Relaxed structures: Hf6CN5

In Hf6CN5, one N atom in 15 (site 1 of 3) was replaced by O or S. All runs used one cell of 36 atoms, in which the atoms and the lattice relaxed.

O substituting for N (site 1 of 3) in Hf6CN5 (P-3m1), 1 in 15, relaxed in PBE (VASP):
{"group": "P31m", "cell": {"a": 5.588, "c": 15.753}, "sites": [["C", "3c", 0, 0.6673, 0.5002], ["Hf", "1a", 0, 0, 0.4189], ["Hf", "1a", 0, 0, 0.9149], ["Hf", "2b", "1/3", "2/3", 0.4162], ["Hf", "2b", "1/3", "2/3", 0.9179], ["Hf", "3c", 0, 0.333, 0.0833], ["Hf", "3c", 0, 0.3451, 0.5808], ["Hf", "3c", 0, 0.652, 0.7543], ["Hf", "3c", 0, 0.6678, 0.2473], ["N", "1a", 0, 0, 0.1654], ["N", "2b", "1/3", "2/3", 0.1659], ["N", "2b", "1/3", "2/3", 0.6694], ["N", "3c", 0, 0.331, 0.8342], ["N", "3c", 0, 0.3332, 0.3293], ["N", "3c", 0, 0.6678, 0.9999], ["O", "1a", 0, 0, 0.674]]}

S substituting for N (site 1 of 3) in Hf6CN5 (P-3m1), 1 in 15, relaxed in PBE (VASP):
{"group": "P31m", "cell": {"a": 5.63, "c": 15.901}, "sites": [["C", "3c", 0, 0.6708, 0.4953], ["Hf", "1a", 0, 0, 0.4149], ["Hf", "1a", 0, 0, 0.9181], ["Hf", "2b", "1/3", "2/3", 0.413], ["Hf", "2b", "1/3", "2/3", 0.9215], ["Hf", "3c", 0, 0.3332, 0.0845], ["Hf", "3c", 0, 0.3545, 0.5755], ["Hf", "3c", 0, 0.6359, 0.7598], ["Hf", "3c", 0, 0.6673, 0.246], ["N", "1a", 0, 0, 0.1655], ["N", "2b", "1/3", "2/3", 0.1658], ["N", "2b", "1/3", "2/3", 0.6696], ["N", "3c", 0, 0.3243, 0.84], ["N", "3c", 0, 0.3334, 0.3266], ["N", "3c", 0, 0.6672, 0.0025], ["S", "1a", 0, 0, 0.6713]]}
